Relaxed structures: BiInMn2O6

In BiInMn2O6, one Mn atom in 8 (site 1 of 2) was replaced by Mg, Fe or Co. All runs used one cell of 40 atoms, in which the atoms and the lattice relaxed.

BiInMn2O6 (R3), spin-polarized, relaxed in r2SCAN:
{"group": "R3", "cell": {"a": 5.405, "c": 13.933}, "sites": [["Bi", "3a", 0, 0, 0.9978], ["In", "3a", 0, 0, 0.5083], ["Mn", "3a", 0, 0, 0.2187], ["Mn", "3a", 0, 0, 0.723], ["O", "9b", 0.0611, 0.6985, 0.7943], ["O", "9b", 0.0927, 0.3364, 0.2908]]}

BiInMn2O6 (R3), spin-polarized, relaxed in PBEsol:
{"group": "R3", "cell": {"a": 5.387, "c": 13.769}, "sites": [["Bi", "3a", 0, 0, 0.9961], ["In", "3a", 0, 0, 0.5052], ["Mn", "3a", 0, 0, 0.2198], ["Mn", "3a", 0, 0, 0.7212], ["O", "9b", 0.0612, 0.7066, 0.7939], ["O", "9b", 0.097, 0.341, 0.293]]}

Mg substituting for Mn (site 1 of 2) in BiInMn2O6 (R3), 1 in 8, spin-polarized, relaxed in r2SCAN:
{"group": "R3", "cell": {"a": 10.805, "c": 13.822}, "sites": [["Bi", "3a", 0, 0, 0.9999], ["Bi", "9b", 0.1638, 0.8296, 0.3372], ["In", "3a", 0, 0, 0.493], ["In", "9b", 0.0016, 0.499, 0.4941], ["Mg", "3a", 0, 0, 0.7739], ["Mn", "3a", 0, 0, 0.277], ["Mn", "9b", 0.0006, 0.5003, 0.7812], ["Mn", "9b", 0.1644, 0.3347, 0.613], ["O", "9b", 0.0272, 0.6764, 0.2074], ["O", "9b", 0.0313, 0.1812, 0.2066], ["O", "9b", 0.0472, 0.3779, 0.7081], ["O", "9b", 0.0558, 0.8716, 0.702], ["O", "9b", 0.1249, 0.6685, 0.7095], ["O", "9b", 0.1491, 0.4696, 0.2059], ["O", "9b", 0.1648, 0.121, 0.3755], ["O", "9b", 0.1658, 0.0265, 0.8738]]}

Mg substituting for Mn (site 1 of 2) in BiInMn2O6 (R3), 1 in 8, spin-polarized, relaxed in PBEsol:
{"group": "R3", "cell": {"a": 10.776, "c": 13.679}, "sites": [["Bi", "3a", 0, 0, 0.0021], ["Bi", "9b", 0.165, 0.8311, 0.3386], ["In", "3a", 0, 0, 0.4965], ["In", "9b", 0.0015, 0.4995, 0.4965], ["Mg", "3a", 0, 0, 0.7751], ["Mn", "3a", 0, 0, 0.2795], ["Mn", "9b", 0.0008, 0.5005, 0.7798], ["Mn", "9b", 0.1657, 0.3343, 0.6138], ["O", "9b", 0.0287, 0.6749, 0.2064], ["O", "9b", 0.0299, 0.1751, 0.2069], ["O", "9b", 0.0488, 0.3774, 0.7069], ["O", "9b", 0.0544, 0.8709, 0.7023], ["O", "9b", 0.1244, 0.6706, 0.7057], ["O", "9b", 0.1447, 0.4694, 0.2067], ["O", "9b", 0.1613, 0.1177, 0.3734], ["O", "9b", 0.1666, 0.0277, 0.8741]]}

Fe substituting for Mn (site 1 of 2) in BiInMn2O6 (R3), 1 in 8, spin-polarized, relaxed in r2SCAN:
{"group": "R3", "cell": {"a": 10.822, "c": 13.931}, "sites": [["Bi", "3a", 0, 0, 0.9999], ["Bi", "9b", 0.0014, 0.5019, 0.0021], ["Fe", "3a", 0, 0, 0.7747], ["In", "3a", 0, 0, 0.492], ["In", "9b", 0.1662, 0.3339, 0.8258], ["Mn", "3a", 0, 0, 0.277], ["Mn", "9b", 0.0001, 0.5005, 0.7814], ["Mn", "9b", 0.1654, 0.3344, 0.611], ["O", "9b", 0.029, 0.6794, 0.2061], ["O", "9b", 0.0316, 0.1816, 0.2066], ["O", "9b", 0.0452, 0.3775, 0.7098], ["O", "9b", 0.0505, 0.8758, 0.7066], ["O", "9b", 0.1234, 0.6692, 0.7094], ["O", "9b", 0.1505, 0.4699, 0.2061], ["O", "9b", 0.157, 0.0178, 0.8738], ["O", "9b", 0.1646, 0.1204, 0.3758]]}

Fe substituting for Mn (site 1 of 2) in BiInMn2O6 (R3), 1 in 8, spin-polarized, relaxed in PBEsol:
{"group": "R3", "cell": {"a": 10.791, "c": 13.642}, "sites": [["Bi", "3a", 0, 0, 0.9989], ["Bi", "9b", 0.1664, 0.8327, 0.3391], ["Fe", "3a", 0, 0, 0.7758], ["In", "3a", 0, 0, 0.4976], ["In", "9b", 0.166, 0.3341, 0.8301], ["Mn", "3a", 0, 0, 0.2802], ["Mn", "9b", 0.0005, 0.5011, 0.7798], ["Mn", "9b", 0.1655, 0.3336, 0.6135], ["O", "9b", 0.0291, 0.6751, 0.2068], ["O", "9b", 0.0309, 0.1759, 0.2076], ["O", "9b", 0.0487, 0.3785, 0.7057], ["O", "9b", 0.0538, 0.8755, 0.7046], ["O", "9b", 0.1249, 0.6722, 0.7059], ["O", "9b", 0.1452, 0.4697, 0.2068], ["O", "9b", 0.1609, 0.1184, 0.3735], ["O", "9b", 0.166, 0.0267, 0.8714]]}

Co substituting for Mn (site 1 of 2) in BiInMn2O6 (R3), 1 in 8, spin-polarized, relaxed in r2SCAN (doubtful: the run may have ended in a false, metastable or unconverged electronic or spin state):
{"group": "R3", "cell": {"a": 10.78, "c": 13.783}, "sites": [["Bi", "3a", 0, 0, 0.0005], ["Bi", "9b", 0.1672, 0.8309, 0.3384], ["Co", "3a", 0, 0, 0.7828], ["In", "3a", 0, 0, 0.4934], ["In", "9b", 0.0026, 0.502, 0.4938], ["Mn", "3a", 0, 0, 0.2772], ["Mn", "9b", 0.0007, 0.501, 0.2784], ["Mn", "9b", 0.0009, 0.4993, 0.7801], ["O", "9b", 0.029, 0.1778, 0.2044], ["O", "9b", 0.0323, 0.6796, 0.206], ["O", "9b", 0.0453, 0.8745, 0.7099], ["O", "9b", 0.049, 0.3776, 0.7069], ["O", "9b", 0.1206, 0.6691, 0.7065], ["O", "9b", 0.1475, 0.47, 0.2064], ["O", "9b", 0.1552, 0.0208, 0.8721], ["O", "9b", 0.1638, 0.1182, 0.3747]]}

Co substituting for Mn (site 1 of 2) in BiInMn2O6 (R3), 1 in 8, spin-polarized, relaxed in PBEsol:
{"group": "R3", "cell": {"a": 10.747, "c": 13.603}, "sites": [["Bi", "3a", 0, 0, 0.0013], ["Bi", "9b", 0.1681, 0.8314, 0.3409], ["Co", "3a", 0, 0, 0.7814], ["In", "3a", 0, 0, 0.4962], ["In", "9b", 0.0027, 0.5013, 0.4967], ["Mn", "3a", 0, 0, 0.2783], ["Mn", "9b", 0.0009, 0.5001, 0.7795], ["Mn", "9b", 0.0011, 0.5013, 0.2793], ["O", "9b", 0.0298, 0.1758, 0.2054], ["O", "9b", 0.0324, 0.6773, 0.2064], ["O", "9b", 0.0487, 0.8767, 0.7081], ["O", "9b", 0.05, 0.3791, 0.7048], ["O", "9b", 0.1214, 0.6708, 0.7055], ["O", "9b", 0.1445, 0.4693, 0.2059], ["O", "9b", 0.1586, 0.0258, 0.8708], ["O", "9b", 0.1623, 0.1184, 0.3731]]}
